Pd8B3C (P422)

This crystal was derived from Co2B (I4/mcm) by replacing 25% of the B by C in an ordered pattern, then replacing Co by Pd.

Structure relaxed by PBEsol in our DFT code. Relaxed separately: the hybrid HSE06 (our DFT code), the machine-learned potential SevenNet-l3i5 and r2SCAN (our DFT code).

Computing times, on virtual CPUs of a shared AMD EPYC server
Method | k-points | One run
PBEsol (our DFT code) | 7×6×6 | 49 s on 1 CPU
r2SCAN (our DFT code) | 7×6×6 | 53 s on 1 CPU
MS0 (VASP) | 7×6×6 | not given
HISS (our DFT code) | 7×6×6 | 95 s on 8 CPUs
HSE06 (our DFT code) | 7×6×6 | 1.8 min on 8 CPUs
SevenNet-l3i5 | n/a | under 1 s on 1 CPU
One run is the wall time to compute the 12-atom cell from scratch, at fixed geometry with those k-points, plus any analysis of its bands, orbitals and charges, which differs between methods.

A machine-learned potential finds that this structure, once disturbed, distorts and gains at least 140 meV per atom. The formation energy's elemental references include diamond-cubic C. HSE06 tends to make a metal's bands too wide and its moments too large, so a GGA is often nearer to measurement. The density of states is a broadened average over interpolated bands, and can be 20% or more from the value at the Fermi level itself.

The crystal is tetragonal, P422 (No. 89), with a = 5.334 Å, c = 4.863 Å. Its sites are C 1b (0, 0, 1/2); B 1c (1/2, 1/2, 0), 1a (0, 0, 0), 1d (1/2, 1/2, 1/2); Pd 8p (0.322, 0.178, 0.250).

At 0 K, PBEsol finds it unstable, with imaginary vibration at the zone centre (down to 139i cm⁻¹). In PBEsol it is unstable against its elements.

Property | Method and value
Formation energy (eV/atom) | PBEsol gives 0.099, HSE06 gives 0.087, SevenNet-l3i5 gives 0.116, r2SCAN gives 0.154
Volume per atom (Å³) | PBEsol gives 11.53, HSE06 gives 11.66, SevenNet-l3i5 gives 12.07, r2SCAN gives 11.77
Density of states within 0.4 eV of E_F (states/eV per atom) | PBEsol gives 0.39, HSE06 gives 0.29, r2SCAN gives 0.37
Highest phonon at Γ (cm⁻¹) | PBEsol gives 428, HSE06 gives 407, SevenNet-l3i5 gives 442, r2SCAN gives 410

It has no band gap in PBEsol, and the states at the Fermi level are mainly Pd d. It has none in HISS or HSE06 either. Local-orbital vdW-DF2 in the program SIESTA disagrees on the volume per atom, giving 13.31 Å³.